Crystal record: TmV4Al8 (I4/mmm)

The starting structure is that of NdCr4Al8 (I4/mmm), with Nd replaced by Tm, and Cr replaced by V.

Method
VASP relaxed the atoms and the lattice in PBE, with PBE PAW potentials (Al, V_pv, Tm_3), a 520 eV cutoff, Gaussian smearing of 0.1 eV and 6×6×6 k-points along the computed cell's own vectors. The spins are collinear and spin–orbit coupling is left out, so no moment has an orbital part. An atom's moment is the part within a sphere round it, so the atoms' moments needn't add up to the cell's.

Computing times, on virtual CPUs of a shared Intel Xeon server
Method | k-points | Work | Runs | Total CPU time
PBE (VASP) | 6×6×6 | 1 cell of 13 atoms, relaxed | 6 | 3.5 h
A total includes any relaxation, mostly from another method's geometry, and further runs for band edges, spin states, other properties or references, whose cells and meshes can differ.

The 4f electrons of Tm are frozen in the core, as in Tm³⁺, so no computed moment includes theirs. By Hund's rules the free ion has 7 μB, from spin and orbit together, and a crystal's field can lower that. The PBE formation energy is against the pure elements, each relaxed by the same method, and has no fitted corrections. In a test on known compounds, such values lay typically 0.05 eV per atom from measured enthalpies, and over 0.18 in one case of ten. It doesn't show whether the crystal is stable against other compounds.

Results
Property | Method and value
Net spin moment of the 13-atom cell, without the 4f electrons of Tm | PBE gives 0.00 μB
Formation energy | PBE gives −0.256 eV/atom
Volume | PBE gives 16.53 Å³ per atom

In PBE the state given has no atom with a moment of 0.1 μB or more, and no gap or one of under 0.1 eV. Its spins started with sizes of 2.5 μB on V. The crystal was first relaxed from a start with parallel spins, and two other patterns of signs were then tried at that geometry. Both ended with much the same moments as the first. An order that wasn't tried may lie lower. The relaxation kept the symmetry of the atoms and their starting spins. Any distortions of under 0.02 Å were then averaged out.

Structure
The crystal is tetragonal, I4/mmm (No. 139), with a = 9.064 Å, c = 5.233 Å. These and the sites are of the conventional cell, and the computed one has 13 atoms.

Element | Site | Position | Spin moment in PBE, without the 4f electrons of Tm (μB)
Al | 8i | 0, 0.3285, 0 | 0.00
Al | 8j | 0, 0.2290, 1/2 | 0.00
V | 8f | 1/4, 1/4, 1/4 | 0.00
Tm | 2a | 0, 0, 0 | 0.00